Relaxed structures: Pt5PdGe2Si

In Pt5PdGe2Si, every Pt atom was replaced by Co, Ni, Ru or Ir. Each began in the structure of Pt5PdGe2Si, and the atoms and the lattice relaxed within its symmetry.

Co5PdGe2Si (Amm2), held on the lattice of Pt5PdGe2Si, spin-polarized, relaxed in PBEsol (GPAW):
{"group": "Amm2", "cell": {"a": 3.561, "b": 11.408, "c": 6.582}, "sites": [["Co", "2a", 0, 0, 0.7562], ["Co", "4d", 0, 0.1268, 0.1134], ["Co", "4e", 0.5, 0.1866, 0.8199], ["Ge", "4d", 0, 0.1686, 0.4997], ["Pd", "2b", 0.5, 0, 0.3838], ["Si", "2b", 0.5, 0, 0.9939]]}
